Relaxed structures: AuAlTeSe

Biaxial strain was applied to AuAlTeSe in the (001) plane. Positive strain is tensile. Indices refer to the conventional cell of the ordered crystal (P4/nmm). The atoms and the rest of the lattice relaxed, so that the only stress is the imposed one.

AuAlTeSe (P4/nmm), unstable to distortion according to a learned potential, relaxed in rev-vdW-DF2 (Quantum ESPRESSO):
{"group": "P4/nmm", "origin": 2, "cell": {"a": 3.825, "c": 12.794}, "sites": [["Al", "2c", 0.25, 0.25, 0.6865], ["Au", "2c", 0.25, 0.25, 0.1269], ["Se", "2c", 0.25, 0.25, 0.8805], ["Te", "2c", 0.25, 0.25, 0.3797]]}

AuAlTeSe (P4/nmm), -0.5% biaxial strain in the (001) plane, relaxed in rev-vdW-DF2 (Quantum ESPRESSO):
{"group": "P4/nmm", "origin": 2, "cell": {"a": 3.805, "c": 12.889}, "sites": [["Al", "2c", 0.25, 0.25, 0.6874], ["Au", "2c", 0.25, 0.25, 0.1263], ["Se", "2c", 0.25, 0.25, 0.8802], ["Te", "2c", 0.25, 0.25, 0.3795]]}

AuAlTeSe (P4/nmm), -1% biaxial strain in the (001) plane, relaxed in rev-vdW-DF2 (Quantum ESPRESSO):
{"group": "P4/nmm", "origin": 2, "cell": {"a": 3.786, "c": 12.993}, "sites": [["Al", "2c", 0.25, 0.25, 0.688], ["Au", "2c", 0.25, 0.25, 0.1256], ["Se", "2c", 0.25, 0.25, 0.8794], ["Te", "2c", 0.25, 0.25, 0.3795]]}

AuAlTeSe (P4/nmm), -1.5% biaxial strain in the (001) plane, relaxed in rev-vdW-DF2 (Quantum ESPRESSO):
{"group": "P4/nmm", "origin": 2, "cell": {"a": 3.767, "c": 13.078}, "sites": [["Al", "2c", 0.25, 0.25, 0.6882], ["Au", "2c", 0.25, 0.25, 0.1248], ["Se", "2c", 0.25, 0.25, 0.8786], ["Te", "2c", 0.25, 0.25, 0.3798]]}

AuAlTeSe (P4/nmm), -1.5% biaxial strain in the (001) plane, other dimensions held, relaxed in rev-vdW-DF2 (Quantum ESPRESSO):
{"group": "P4/nmm", "origin": 2, "cell": {"a": 3.767, "c": 12.795}, "sites": [["Al", "2c", 0.25, 0.25, 0.6859], ["Au", "2c", 0.25, 0.25, 0.1265], ["Se", "2c", 0.25, 0.25, 0.8798], ["Te", "2c", 0.25, 0.25, 0.3823]]}
